Relaxed structures: SnSi2

In SnSi2, one Sn atom in 10 was replaced by Al, In or Bi. All runs used one cell of 30 atoms, in which the atoms and the lattice relaxed.

Al substituting for Sn in SnSi2 (I-4m2), 1 in 10, relaxed in r2SCAN (VASP):
30
Lattice="8.1762 -4.0786 0 -4.0895 -8.16 0 -2.0433 6.1193 -8.7513" pbc="T T T"
Si -6.13 -2.035 -8.75
Si -2.046 2.034 -8.75
Si -1.938 -2.04 -8.684
Si 1.937 -2.04 -8.684
Sn -4.058 -2.043 -7.236
Al 0 -2.04 -7.201
Sn 4.057 -2.037 -7.236
Sn -0.001 2.005 -7.198
Sn 4.09 2.075 -7.198
Si -4.084 -4.084 -5.656
Si 4.088 -4.079 -5.654
Si 0.002 -3.985 -5.699
Si -0.003 -0.095 -5.699
Si 4.083 0.004 -5.656
Si 2.043 -8.159 -4.38
Si -2.025 -4.081 -4.391
Si 2.03 -4.076 -4.392
Si -2.031 -0.004 -4.392
Si 2.025 0.002 -4.391
Si -2.045 -6.12 -3.101
Si 2.043 -6.113 -3.099
Si -2.055 -2.043 -3.101
Si 2.054 -2.037 -3.101
Si 6.133 -2.045 -3.099
Sn 4.089 -10.169 -1.529
Sn -0.003 -6.149 -1.529
Sn 4.085 -6.146 -1.523
Sn 0 -2.04 -1.547
Sn 4.091 -2.012 -1.523
Si 4.088 -4.079 0

Al substituting for Sn in SnSi2 (I-4m2), 1 in 10, relaxed in PBEsol (GPAW):
30
Lattice="8.1584 -4.072 0 -4.0804 -8.1465 0 -2.039 6.1093 -8.7209" pbc="T T T"
Si -1.933 -2.035 -8.656
Si 1.933 -2.038 -8.656
Sn -4.05 -2.038 -7.211
Al 0 -2.037 -7.172
Sn 4.049 -2.035 -7.211
Sn 0 2.003 -7.17
Sn 4.08 2.071 -7.17
Si 0.002 -3.979 -5.678
Si -0.003 -0.094 -5.678
Si -4.075 -4.075 -5.637
Si 4.079 -4.073 -5.636
Si 4.074 0.002 -5.637
Si 2.039 -8.146 -4.364
Si -2.021 -4.075 -4.375
Si 2.026 -4.071 -4.376
Si -2.026 -0.002 -4.376
Si 2.02 0.002 -4.375
Si -2.04 -6.11 -3.09
Si 2.04 -6.104 -3.087
Si -2.05 -2.039 -3.092
Si 2.05 -2.034 -3.092
Si 6.118 -2.041 -3.087
Sn 4.08 -10.153 -1.524
Sn -0.003 -6.139 -1.524
Sn 4.078 -6.137 -1.517
Sn 0 -2.037 -1.542
Sn 4.08 -2.008 -1.517
Si 4.078 -12.213 0.001
Si -0.001 -4.079 0.001
Si 4.079 -4.073 -0.001

In substituting for Sn in SnSi2 (I-4m2), 1 in 10, relaxed in r2SCAN (VASP):
30
Lattice="8.2074 -4.0902 0 -4.1068 -8.1864 0 -2.0503 6.1383 -8.7894" pbc="T T T"
Si -2.039 -2.043 -8.783
Si 2.038 -2.05 -8.783
Si -2.033 2.041 -8.783
Si 6.139 2.052 -8.783
Sn 4.103 -2.052 -7.265
Sn -4.104 -2.041 -7.265
In -0.001 -2.046 -7.245
Sn 0.012 2.036 -7.23
Sn 4.093 2.058 -7.23
Si -4.102 -4.083 -5.681
Si -0.004 -4.078 -5.668
Si 4.103 -4.091 -5.675
Si 0.003 -0.015 -5.668
Si 4.101 -0.01 -5.681
Si 2.05 -8.185 -4.399
Si -2.048 -4.097 -4.397
Si 2.042 -4.105 -4.399
Si -2.043 0.012 -4.399
Si 2.047 0.004 -4.397
Si -2.054 -6.139 -3.112
Si 2.059 -6.143 -3.102
Si 2.048 -2.053 -3.12
Si -2.049 -2.039 -3.12
Si 6.148 -2.039 -3.102
Sn 4.106 -10.223 -1.549
Sn 4.119 -6.153 -1.545
Sn -0.007 -6.146 -1.549
Sn -0.001 -2.046 -1.547
Sn 4.088 -2.03 -1.545
Si 4.103 -4.091 -0.003

In substituting for Sn in SnSi2 (I-4m2), 1 in 10, relaxed in PBEsol (GPAW):
30
Lattice="8.1856 -4.0839 0 -4.0952 -8.1726 0 -2.0452 6.1283 -8.7531" pbc="T T T"
Si -2.028 -2.038 -8.743
Si 2.027 -2.048 -8.743
Si -2.026 2.038 -8.747
Si 6.12 2.049 -8.747
Sn 4.092 -2.05 -7.235
Sn -4.093 -2.035 -7.235
In 0 -2.043 -7.209
Sn 0.014 2.034 -7.196
Sn 4.081 2.053 -7.196
Si -4.09 -4.073 -5.658
Si 4.092 -4.085 -5.652
Si 4.09 -0.013 -5.658
Si -0.003 -4.067 -5.65
Si 0.003 -0.019 -5.65
Si 2.045 -8.171 -4.381
Si -2.042 -4.09 -4.379
Si 2.036 -4.099 -4.381
Si -2.037 0.014 -4.381
Si 2.041 0.004 -4.379
Si -2.048 -6.129 -3.101
Si 2.054 -6.134 -3.09
Si 2.042 -2.05 -3.109
Si -2.043 -2.036 -3.109
Si 6.13 -2.036 -3.09
Sn 4.096 -10.206 -1.543
Sn -0.006 -6.136 -1.543
Sn 4.109 -6.145 -1.538
Sn 0 -2.043 -1.54
Sn 4.076 -2.025 -1.538
Si 4.092 -4.085 -0.005

Bi substituting for Sn in SnSi2 (I-4m2), 1 in 10, relaxed in r2SCAN (VASP):
30
Lattice="8.2397 -4.1142 0 -4.1235 -8.2357 0 -2.0581 6.175 -8.7695" pbc="T T T"
Sn -4.135 -2.059 -7.204
Bi -0.001 -2.059 -7.223
Sn 4.134 -2.058 -7.204
Sn 4.121 2.041 -7.233
Sn 0.001 2.078 -7.233
Si -4.125 -4.118 -5.65
Si 4.119 -4.116 -5.653
Si 4.124 0.001 -5.65
Si -0.005 -4.202 -5.595
Si 0.003 0.085 -5.595
Si 2.057 -8.234 -4.386
Si -2.079 -4.116 -4.373
Si 2.07 -4.117 -4.375
Si -2.072 0 -4.375
Si 2.078 -0.002 -4.373
Si -2.062 -6.176 -3.112
Si 2.057 -6.179 -3.116
Si -2.054 -2.057 -3.112
Si 2.052 -2.06 -3.112
Si 6.181 -2.052 -3.116
Sn 4.115 -10.317 -1.562
Sn 0 -6.15 -1.562
Sn 4.12 -6.154 -1.566
Sn 4.118 -2.077 -1.566
Sn -0.001 -2.059 -1.548
Si -0.086 -8.234 -0.062
Si 4.201 -8.233 -0.062
Si -0.005 -4.112 0
Si 4.119 -4.116 0
Si 0.003 -0.005 0

Bi substituting for Sn in SnSi2 (I-4m2), 1 in 10, relaxed in PBEsol (GPAW):
30
Lattice="8.2267 -4.1147 0 -4.1143 -8.2313 0 -2.0562 6.173 -8.7186" pbc="T T T"
Sn -4.127 -2.059 -7.156
Bi 0 -2.058 -7.177
Sn 4.126 -2.057 -7.156
Sn 4.116 2.039 -7.191
Sn -0.002 2.077 -7.191
Si -0.003 -4.2 -5.563
Si -4.118 -4.118 -5.615
Si 4.113 -4.115 -5.618
Si 4.118 0.003 -5.615
Si 0.002 0.084 -5.563
Si 2.056 -8.231 -4.359
Si -2.076 -4.112 -4.346
Si 2.07 -4.113 -4.347
Si -2.07 -0.002 -4.347
Si 2.075 -0.003 -4.346
Si -2.057 -6.173 -3.098
Si 2.054 -6.177 -3.104
Si -2.05 -2.057 -3.095
Si 2.05 -2.058 -3.095
Si 6.173 -2.053 -3.104
Sn 4.11 -10.314 -1.555
Sn 4.112 -6.151 -1.56
Sn 0.002 -6.148 -1.555
Sn 4.115 -2.079 -1.56
Sn 0 -2.058 -1.541
Si -0.082 -8.231 -0.061
Si 4.194 -8.231 -0.061
Si -0.007 -4.11 -0.002
Si 4.113 -4.115 0
Si 0.007 -0.005 -0.002
